Relaxed structures: Nb2CAs

In Nb2CAs, one C atom in 8 was replaced by B, N or O. All runs used one cell of 32 atoms, in which the atoms and the lattice relaxed.

B substituting for C in Nb2CAs (P63/mmc), 1 in 8, relaxed in PBEsol (VASP):
{"group": "P-3m1", "cell": {"a": 6.617, "c": 11.894}, "sites": [["As", "2d", "1/3", "2/3", 0.2485], ["As", "6i", 0.1667, 0.3335, 0.7502], ["B", "1b", 0, 0, 0.5], ["C", "1a", 0, 0, 0], ["C", "3e", 0, 0.5, 0], ["C", "3f", 0, 0.5, 0.5], ["Nb", "2d", "1/3", "2/3", 0.5944], ["Nb", "2d", "1/3", "2/3", 0.906], ["Nb", "6i", 0.1666, 0.3333, 0.0942], ["Nb", "6i", 0.1694, 0.3389, 0.4036]]}

N substituting for C in Nb2CAs (P63/mmc), 1 in 8, relaxed in PBEsol (VASP):
{"group": "P-3m1", "cell": {"a": 6.591, "c": 11.906}, "sites": [["As", "2d", "1/3", "2/3", 0.2514], ["As", "6i", 0.1663, 0.3327, 0.7498], ["C", "1a", 0, 0, 0], ["C", "3e", 0, 0.5, 0], ["C", "3f", 0, 0.5, 0.5], ["N", "1b", 0, 0, 0.5], ["Nb", "2d", "1/3", "2/3", 0.5949], ["Nb", "2d", "1/3", "2/3", 0.9054], ["Nb", "6i", 0.1666, 0.3331, 0.0945], ["Nb", "6i", 0.1668, 0.3336, 0.4068]]}

O substituting for C in Nb2CAs (P63/mmc), 1 in 8, relaxed in PBEsol (VASP):
{"group": "P-3m1", "cell": {"a": 6.601, "c": 11.905}, "sites": [["As", "2d", "1/3", "2/3", 0.2522], ["As", "6i", 0.1656, 0.3313, 0.7496], ["C", "1a", 0, 0, 0], ["C", "3e", 0, 0.5, 0], ["C", "3f", 0, 0.5, 0.5], ["Nb", "2d", "1/3", "2/3", 0.5964], ["Nb", "2d", "1/3", "2/3", 0.9054], ["Nb", "6i", 0.1662, 0.3324, 0.094], ["Nb", "6i", 0.1711, 0.3422, 0.4065], ["O", "1b", 0, 0, 0.5]]}
